Relaxed structures: YRh2

The amount of La in YRh2 was varied, by putting it in place of one Y atom in cells of 24 and 12 atoms. In each cell the atoms and the lattice relaxed.

YRh2 (Fd-3m), relaxed in r2SCAN (VASP):
{"group": "Fd-3m", "origin": 2, "cell": {"a": 7.504}, "sites": [["Rh", "16c", 0, 0, 0], ["Y", "8b", 0.125, 0.125, 0.625]]}

YRh2 (Fd-3m), relaxed in PBE (VASP):
{"group": "Fd-3m", "origin": 2, "cell": {"a": 7.543}, "sites": [["Rh", "16c", 0, 0, 0], ["Y", "8b", 0.125, 0.125, 0.625]]}

La substituting for Y in YRh2 (Fd-3m), 12.5% La, relaxed in r2SCAN (VASP):
{"group": "P-43m", "cell": {"a": 7.526}, "sites": [["La", "1a", 0, 0, 0], ["Rh", "4e", 0.3757, 0.3757, 0.3757], ["Rh", "12i", 0.1268, 0.1268, 0.3781], ["Y", "3c", 0, 0.5, 0.5], ["Y", "4e", 0.2513, 0.2513, 0.7487]]}

La substituting for Y in YRh2 (Fd-3m), 12.5% La, relaxed in PBE (VASP):
{"group": "P-43m", "cell": {"a": 7.566}, "sites": [["La", "1a", 0, 0, 0], ["Rh", "4e", 0.3756, 0.3756, 0.3756], ["Rh", "12i", 0.1267, 0.1267, 0.3781], ["Y", "3c", 0, 0.5, 0.5], ["Y", "4e", 0.2514, 0.2514, 0.7486]]}

La substituting for Y in YRh2 (Fd-3m), 25% La, relaxed in r2SCAN (VASP):
{"group": "P-4m2", "cell": {"a": 5.328, "c": 7.569}, "sites": [["La", "1a", 0, 0, 0], ["Rh", "4j", 0, 0.2521, 0.3788], ["Rh", "4k", 0.2526, 0.5, 0.1284], ["Y", "1c", 0.5, 0.5, 0.5], ["Y", "2g", 0, 0.5, 0.7473]]}

La substituting for Y in YRh2 (Fd-3m), 25% La, relaxed in PBE (VASP):
{"group": "P-4m2", "cell": {"a": 5.357, "c": 7.607}, "sites": [["La", "1a", 0, 0, 0], ["Rh", "4j", 0, 0.2521, 0.3787], ["Rh", "4k", 0.2526, 0.5, 0.1284], ["Y", "1c", 0.5, 0.5, 0.5], ["Y", "2g", 0, 0.5, 0.747]]}
